Ir2CoNi (C2/m)

The starting structure is a calculated one from the Alexandria database (agm003176110).

Our DFT code relaxed the cell in r2SCAN, with our DFT code's soft PAW datasets, plane waves to 500 eV, Gaussian smearing of 0.1 eV. That geometry also served for PBEsol+SOC (VASP). A copy was also relaxed with the hybrid HSE06 (our DFT code) and PBEsol (our DFT code).

Computing times, on virtual CPUs of a shared AMD EPYC server
Method | k-points | One run
r2SCAN (our DFT code) | 16×16×9 | 2.4 min on 2 CPUs
r2SCAN (VASP) | 16×16×9 | not given
PBEsol (our DFT code) | 16×16×9 | 3.3 min on 1 CPU
PBEsol+SOC (VASP) | 16×16×9 | not given
r2SCAN (our DFT code, second run) | 16×16×9 | 89 s on 2 CPUs
HSE06 (our DFT code) | 13×13×7 | 82 s on 12 CPUs
PBEsol+DMFT (w2dynamics) | 14×14×8 | not given
One run is the wall time to compute the 4-atom cell from scratch, at fixed geometry with those k-points, plus any analysis of its bands, orbitals and charges, which differs between methods. DMFT's k-points and times are for primitive cells, which can have fewer atoms, and one run covers its bands and all the iterations of its loop.

r2SCAN tends to overstate a metal's moments. HSE06 tends to make a metal's bands too wide and its moments too large, so a GGA is often nearer to measurement. The density of states is a broadened average over interpolated bands, and can be 20% or more from the value at the Fermi level itself. Bulk Ir2CoNi was computed with parallel spins. At its relaxed geometry under PBEsol, the lower of two antiparallel starts ends within 15 meV per magnetic atom, so the true order is left open. That test may not hold for r2SCAN, which finds much larger moments.

Property | r2SCAN | HSE06 | PBEsol | PBEsol+SOC
Formation energy (eV/atom) | 0.019 | −0.143 | 0.041 | n/a
Spin moment per atom (μB) | 0.93 | 1.08 | 0.57 | 0.59
Volume per atom (Å³) | 12.80 | 13.16 | 12.47 | n/a
Bulk modulus (GPa) | n/a | n/a | 296 | n/a
Density of states at E_F (states/eV per atom) | 1.00 | 0.41 | 1.36 | 1.38
Shear modulus (GPa) | n/a | n/a | 168 | n/a

It has no band gap in r2SCAN, and the states at the Fermi level are mainly Ir d, Co d and Ni d. It has none in HSE06 either. Dynamical mean-field theory (PBEsol+DMFT in w2dynamics; U = 7.3 eV and J = 0.88 eV on Co d; U = 8.5 eV and J = 0.93 eV on Ni d) describes the paramagnet at 600 K. Such results depend on U and J. The paramagnet is a Fermi liquid. It has a mass enhancement of 1.8 and unscreened d moments of up to 0.8 μB.

At 0 K, r2SCAN finds no imaginary vibration at the zone centre.

The crystal is monoclinic (C2/m). Its primitive cell in extended XYZ format, in Å:
4
Lattice="4.2618 -1.3237 0.0089 4.2618 1.3237 0.0089 -0.8245 0 4.5377" pbc="T T T"
Co 0 0 0
Ni 3.85 0 2.278
Ir 1.524 0 3.405
Ir 6.175 0 1.151